Relaxed structures: BePdF6

Films of BePdF6 with (11-20) faces were cut to different thicknesses. Each has the bulk's composition, and bare surfaces. The in-plane lattice was held at the bulk's, and all atoms relaxed.

The (11-20) surface of BePdF6 (R-3), 4.8 Å film, relaxed in PBE (Quantum ESPRESSO):
16
Lattice="7.0135 0.0053 0 -0.3611 5.0712 0 0 0 17.3146" pbc="T T F"
F 2.062 2.447 6.541
F 3.855 4.163 6.453
F 5.404 2.083 6.648
Pd 3.597 2.701 7.63
Be 6.36 2.444 7.897
F 0.218 3.795 8.227
F 0.27 1.343 8.448
F 4.843 4.99 8.42
F 3.057 1.195 8.867
F 5.136 2.625 8.895
F 2.747 3.814 9.087
Be 3.98 0.099 9.417
Pd 6.382 4.914 9.684
F 4.936 0.46 10.667
F 1.264 0.091 10.774
F 6.124 3.452 10.862

The (11-20) surface of BePdF6 (R-3), 7.2 Å film, relaxed in PBE (Quantum ESPRESSO):
24
Lattice="7.0135 0.0053 0 -0.3611 5.0712 0 0 0 19.7218" pbc="T T F"
F 2.484 2.45 6.286
F 5.561 1.956 6.779
F 4.381 4.235 6.776
Pd 3.803 2.646 7.618
Be 6.392 2.5 8.012
F 0.065 3.93 8.234
F 0.396 1.42 8.532
F 3.119 1.003 8.573
F 2.601 3.637 8.728
F 5.213 2.679 9.034
F 5.159 0.09 9.279
Pd 0 0 9.861
Be 3.507 0.003 9.861
F 1.493 4.987 10.443
F 1.44 2.398 10.688
F 4.051 1.44 10.994
F 3.533 4.074 11.149
F 6.257 3.657 11.19
F 6.587 1.146 11.487
Be 0.261 2.576 11.709
Pd 2.85 2.431 12.104
F 2.271 0.841 12.945
F 1.091 3.12 12.943
F 4.168 2.627 13.436

The (11-20) surface of BePdF6 (R-3), 9.6 Å film, relaxed in PBE (Quantum ESPRESSO):
32
Lattice="7.0135 0.0053 0 -0.3611 5.0712 0 0 0 22.1291" pbc="T T F"
F 2.75 2.582 5.197
F 5.616 1.926 6.007
F 4.532 4.279 6.173
Pd 3.871 2.599 6.713
F 3.088 0.867 7.379
Be 6.363 2.413 7.381
F -0.071 3.845 7.48
F 2.537 3.485 7.841
F 0.329 1.383 7.928
F 5.069 2.471 8.301
Be 2.959 4.891 8.491
F 4.507 4.935 9.037
Pd 6.623 4.922 9.19
F 1.594 4.99 9.488
F 6.523 3.407 10.295
F 6.773 0.902 10.733
F 3.567 1.642 11.396
F 3.456 4.208 11.834
F 1.371 2.619 12.641
Pd 3.356 2.693 12.939
F 5.471 2.68 13.093
Be 0.006 2.719 13.638
F 5.271 0.072 13.828
F 2.997 1.156 14.201
F 0.428 4.125 14.288
F 3.036 3.764 14.649
Be 3.977 0.13 14.748
F 0.238 1.671 14.75
Pd 6.108 5.016 15.416
F 5.446 3.336 15.956
F 4.724 0.617 16.122
F 0.215 5.028 16.932

The (11-20) surface of BePdF6 (R-3), 12.0 Å film, relaxed in PBE (Quantum ESPRESSO):
40
Lattice="7.0135 0.0053 0 -0.3611 5.0712 0 0 0 24.5363" pbc="T T F"
F 2.34 2.408 6.225
F 5.499 1.958 6.675
F 4.216 4.208 6.726
Pd 3.69 2.589 7.533
Be 6.314 2.491 7.919
F -0.007 3.932 8.092
F 3.062 0.862 8.39
F 0.347 1.478 8.55
F 2.505 3.476 8.76
F 5.118 2.642 8.915
F 5.138 0.043 9.173
Pd 6.623 5.026 9.741
Be 3.353 0.085 9.766
F 1.464 5.005 10.387
F 3.776 1.441 10.73
F 6.342 3.471 10.882
F 3.641 4.109 11.154
F 6.519 1.02 11.305
F 1.455 2.56 11.689
Be -0.181 2.536 12.268
Pd 3.326 2.538 12.268
F 5.197 2.516 12.847
F 0.133 4.057 13.231
F 3.011 0.968 13.382
F 0.31 1.606 13.655
F 2.876 3.635 13.807
F 5.188 0.072 14.149
Pd 0.03 0.05 14.796
Be 3.299 4.992 14.77
F 1.514 5.033 15.364
F 1.535 2.434 15.621
F 4.147 1.601 15.776
F 6.305 3.598 15.986
F 3.59 4.215 16.147
F 6.659 1.145 16.445
Be 0.339 2.586 16.618
Pd 2.962 2.488 17.004
F 2.436 0.868 17.811
F 1.154 3.119 17.861
F 4.312 2.669 18.311
